Relaxed structures: MgSiN2

One point defect at a time was put into MgSiN2: Si vacancy; Si-on-N antisite; N interstitial. The perfect cell has 32 atoms. Its lattice was held, and the atoms relaxed.

A neutral Si vacancy in MgSiN2 (I-42d), 32-atom cell, spin-polarized, relaxed in r2SCAN (VASP):
{"group": "I-4", "cell": {"a": 6.488, "c": 16.026}, "sites": [["Mg", "4e", 0, 0, 0.2412], ["Mg", "4f", 0, 0.5, 0.5038], ["Mg", "8g", 0.2439, 0.2517, 0.6265], ["N", "8g", 0.0259, 0.2733, 0.3083], ["N", "8g", 0.0278, 0.7427, 0.0766], ["N", "8g", 0.0297, 0.7827, 0.563], ["N", "8g", 0.0336, 0.2856, 0.8131], ["Si", "2b", 0, 0, 0.5], ["Si", "2c", 0, 0.5, 0.25], ["Si", "2d", 0, 0.5, 0.75], ["Si", "8g", 0.2412, 0.7575, 0.6285]]}

A neutral Si-on-N antisite in MgSiN2 (I-42d), 32-atom cell, spin-polarized, relaxed in r2SCAN (VASP):
32
Lattice="4.5875 -4.5875 0 4.5875 4.5875 0 0 -4.5875 8.0131" pbc="T T T"
Mg 6.848 -2.312 0.016
Si 4.575 -0.017 0.003
N 3.713 -3.415 0.977
Si 1.168 -1.147 1.002
N 5.442 -1.147 1.002
N 3.713 1.121 1.026
Si 4.575 -2.277 2
Mg 6.848 0.018 1.987
Si 4.503 2.171 2.192
Mg 2.557 0.164 2.397
N 5.7 -3.114 3.034
N 3.513 -1.471 3.114
N 7.944 -1.447 3.098
N 5.668 1.295 3.183
Mg 4.546 -4.555 3.929
Si 2.295 -2.327 4.009
Si 6.79 -2.267 4.078
Mg 4.606 -0.092 4.243
N 6.001 -5.686 4.863
N 3.165 -3.441 5.008
N 7.682 -3.441 5.008
N 6.001 -1.195 5.153
Mg 4.606 -6.79 5.773
Si 6.79 -4.615 5.938
Si 2.295 -4.554 6.007
Mg 4.546 -2.326 6.087
N 1.081 -3.588 6.833
N 3.513 -5.41 6.903
N 3.356 -0.846 6.919
N 5.7 -3.767 6.982
Mg 7.145 -2.457 7.62
Si 9.091 -4.465 7.824

A neutral Si-on-N antisite in MgSiN2 (I-42d), 32-atom cell, spin-polarized, relaxed in PBEsol (VASP):
32
Lattice="4.6085 -4.6085 0 4.6085 4.6085 0 0 -4.6085 7.9942" pbc="T T T"
Mg 6.876 -2.324 0.021
Si 4.591 -0.021 0.005
N 3.724 -3.432 0.975
Si 1.206 -1.152 0.999
N 5.465 -1.152 0.999
N 3.724 1.127 1.023
Si 4.591 -2.283 1.994
Mg 6.876 0.02 1.977
Si 4.536 2.179 2.185
Mg 2.56 0.183 2.424
N 5.719 -3.115 3.034
N 3.526 -1.472 3.105
N 7.983 -1.453 3.083
N 5.694 1.292 3.181
Mg 4.568 -4.573 3.908
Si 2.306 -2.34 3.996
Si 6.82 -2.269 4.07
Mg 4.629 -0.096 4.244
N 6.029 -5.711 4.839
N 3.183 -3.456 4.996
N 7.716 -3.456 4.996
N 6.029 -1.202 5.153
Mg 4.629 -6.816 5.748
Si 6.82 -4.644 5.922
Si 2.306 -4.572 5.997
Mg 4.568 -2.339 6.085
N 1.085 -3.597 6.812
N 3.526 -5.441 6.887
N 3.375 -0.851 6.91
N 5.719 -3.798 6.959
Mg 7.169 -2.487 7.569
Si 9.145 -4.484 7.808

A neutral N interstitial in MgSiN2 (I-42d), 32-atom cell, spin-polarized, relaxed in r2SCAN (VASP):
33
Lattice="4.5875 -4.5875 0 4.5875 4.5875 0 0 -4.5875 8.0131" pbc="T T T"
Mg 6.8 2.273 0.123
N 3.517 1.219 0.832
N 0.755 -1.019 0.856
N 3.725 -3.383 0.977
N 5.386 -1.113 0.996
Si 4.347 2.452 1.724
Mg 6.926 -0.048 1.89
Si 4.555 -2.263 1.998
Mg 2.216 0.03 1.978
N 5.691 1.516 2.123
N 5.688 -3.129 2.999
N 3.402 -1.413 3.028
N 8.012 -1.431 2.982
N 6.076 1.103 3.361
Mg 4.546 -4.545 4.014
Si 6.839 -2.279 3.989
Mg 4.563 -0.052 4.12
Si 2.412 -2.282 4.184
N 5.988 -5.713 5.014
N 7.696 -3.428 4.963
N 6.036 -1.159 5.05
N 3.265 -3.385 5.207
Mg 4.492 -6.836 5.937
Si 2.289 -4.575 6.041
Si 6.82 -4.526 5.994
Mg 4.639 -2.233 6.16
N 1.062 -3.663 6.881
N 5.705 -3.716 7.038
N 3.382 -0.782 6.973
N 3.378 -5.479 7.052
Mg 6.728 -6.814 7.831
Si 4.524 -9.045 7.911
Si 4.518 -4.562 8

A neutral N interstitial in MgSiN2 (I-42d), 32-atom cell, spin-polarized, relaxed in PBEsol (VASP):
33
Lattice="4.6085 -4.6085 0 4.6085 4.6085 0 0 -4.6085 7.9942" pbc="T T T"
Mg 6.832 2.284 0.126
N 3.529 1.226 0.825
N 0.762 -1.026 0.854
N 3.738 -3.401 0.978
N 5.411 -1.126 0.99
Si 4.371 2.459 1.722
Mg 6.959 -0.062 1.869
Si 4.574 -2.275 1.995
Mg 2.226 0.029 1.975
N 5.708 1.502 2.118
N 5.713 -3.146 2.994
N 3.419 -1.414 3.023
N 8.049 -1.436 2.979
N 6.125 1.106 3.344
Mg 4.557 -4.56 4.003
Si 6.869 -2.289 3.978
Mg 4.588 -0.047 4.109
Si 2.425 -2.285 4.182
N 7.735 -3.443 4.948
N 6.01 -5.735 5.001
N 6.063 -1.162 5.038
N 3.282 -3.395 5.205
Mg 4.508 -6.861 5.923
Si 2.299 -4.594 6.03
Si 6.85 -4.544 5.978
Mg 4.663 -2.24 6.154
N 1.061 -3.678 6.859
N 3.392 -5.503 7.04
N 5.733 -3.73 7.023
N 3.395 -0.788 6.957
Mg 6.756 -6.848 7.804
Si 4.543 -9.086 7.892
Si 4.541 -4.58 7.986
